Relaxed structures: Cu2CdSnS4

The amount of Mg in Cu2CdSnS4 was varied, by putting it in place of one Cu atom in cells of 32 and 16 atoms. In each cell the atoms and the lattice relaxed.

Mg substituting for Cu in Cu2CdSnS4 (I-42m), 12.5% Mg, relaxed in r2SCAN (VASP):
{"group": "I-4", "cell": {"a": 7.958, "c": 21.988}, "sites": [["Cd", "8g", 0.2447, 0.7483, 0.1225], ["Cu", "2a", 0, 0, 0], ["Cu", "2b", 0, 0, 0.5], ["Cu", "2c", 0, 0.5, 0.25], ["Cu", "4e", 0, 0, 0.2467], ["Cu", "4f", 0, 0.5, 0.5003], ["Mg", "2d", 0, 0.5, 0.75], ["S", "8g", 0.0053, 0.2514, 0.1951], ["S", "8g", 0.0059, 0.75, 0.9458], ["S", "8g", 0.0065, 0.2386, 0.6914], ["S", "8g", 0.0079, 0.7498, 0.4463], ["Sn", "8g", 0.2434, 0.2499, 0.123]]}

Mg substituting for Cu in Cu2CdSnS4 (I-42m), 12.5% Mg, relaxed in PBEsol (VASP):
{"group": "I-4", "cell": {"a": 7.894, "c": 21.877}, "sites": [["Cd", "8g", 0.2448, 0.7486, 0.1226], ["Cu", "2a", 0, 0, 0], ["Cu", "2b", 0, 0, 0.5], ["Cu", "2c", 0, 0.5, 0.25], ["Cu", "4e", 0, 0, 0.2465], ["Cu", "4f", 0, 0.5, 0.5004], ["Mg", "2d", 0, 0.5, 0.75], ["S", "8g", 0.0033, 0.2516, 0.1958], ["S", "8g", 0.004, 0.7501, 0.9467], ["S", "8g", 0.0053, 0.236, 0.6915], ["S", "8g", 0.0057, 0.7496, 0.4472], ["Sn", "8g", 0.2427, 0.2502, 0.1227]]}

Mg substituting for Cu in Cu2CdSnS4 (I-42m), 25% Mg, relaxed in r2SCAN (VASP):
16
Lattice="-2.8251 2.8243 5.5773 2.8251 -2.8243 5.5773 5.664 5.6624 0" pbc="T T T"
Cu 5.661 2.835 2.788
Cu 2.835 5.659 2.858
S 4.266 4.253 3.986
S 1.463 1.343 4.069
Cd 2.843 2.888 5.577
Sn 0.092 5.645 5.574
Sn 5.579 5.672 5.574
Cd 2.827 8.43 5.577
S 4.34 1.456 7.079
S 6.981 4.213 7.079
S 1.425 4.25 7.185
S 4.246 7.068 7.185
Mg 2.829 0.003 8.349
Cu 0.003 2.828 8.304
S 1.369 1.488 9.646
S 4.23 4.241 9.563

Mg substituting for Cu in Cu2CdSnS4 (I-42m), 25% Mg, relaxed in PBEsol (VASP):
16
Lattice="-2.8037 2.8028 5.5459 2.8037 -2.8028 5.5459 5.6199 5.6182 0" pbc="T T T"
Cu 5.617 2.812 2.777
Cu 2.813 5.615 2.841
S 4.22 4.207 3.946
S 1.47 1.321 4.042
Cd 2.817 2.861 5.546
Sn 0.1 5.605 5.542
Sn 5.527 5.625 5.542
Cd 2.809 8.369 5.546
S 4.314 1.466 7.044
S 6.92 4.158 7.044
S 1.426 4.209 7.161
S 4.2 7.021 7.161
Mg 2.807 0.003 8.303
Cu 0.003 2.806 8.252
S 4.21 4.221 9.492
S 1.34 1.488 9.588
